Hexagonal Eu6AgIn from first principles

Eu6AgIn was modelled from Eu6CdIn (P-6m2; itself made from Sc3In by substitution) by replacing Cd by Ag.

Structure relaxed by PBEsol in a DFT program. Also run on that structure: r2SCAN. Relaxed separately: the machine-learned potential PET-OMat-S.

Computing times, on virtual CPUs of a shared Intel Xeon (Granite Rapids) server
Method | k-points | One run
PBEsol | 6×6×6 | 1.7 min on 8 CPUs
r2SCAN | 6×6×6 | 4.3 min on 4 CPUs
PET-OMat-S | n/a | under 1 s on 1 CPU
One run is the wall time to compute the 8-atom cell from scratch, at fixed geometry with those k-points, plus any analysis of its bands, orbitals and charges, which differs between methods.

A machine-learned potential finds that this structure, once disturbed, distorts and gains at least 43 meV per atom. The density of states is a broadened average over interpolated bands, and can be 20% or more from the value at the Fermi level itself. The orbitals' densities at the program's own Fermi level add up to more than the PBEsol density of states. Two such values in three are over 10% too low, and some by half. PBEsol: Without U the 4f levels lie too near the Fermi level. r2SCAN: Without U the 4f levels lie too near the Fermi level. Bulk Eu6AgIn was computed with parallel spins. At its relaxed geometry under PBEsol, the lower of two antiparallel starts ends about 20 meV per magnetic atom higher, and no other order was tried.

The crystal is hexagonal (P-6m2). Its primitive cell in POSCAR format:
Eu6AgIn
1.0
7.0757 0 0
-3.5379 6.1277 0
0 0 5.6259
Ag In Eu
1 1 6
Direct
0 0 0
0.3333 0.6667 0.5
0.4928 0.5072 0
0.3194 0.1597 0.5
0.8403 0.6806 0.5
0.4928 0.9855 0
0.0145 0.5072 0
0.8403 0.1597 0.5

At 0 K, PET-OMat-S finds it unstable, with imaginary vibration at the zone centre (down to 32i cm⁻¹).

Property | PBEsol | PET-OMat-S | r2SCAN
Formation energy (eV/atom) | −0.199 | −0.159 | n/a
Spin moment per atom (μB) | 5.63 | n/a | 5.76
Volume per atom (Å³) | 30.49 | 34.15 | n/a
Bulk modulus (GPa) | n/a | 19 | n/a
Density of states at E_F (states/eV per atom) | 1.35 | n/a | 0.88

It has no band gap in PBEsol, and the states at the Fermi level are mainly Eu f and Eu d.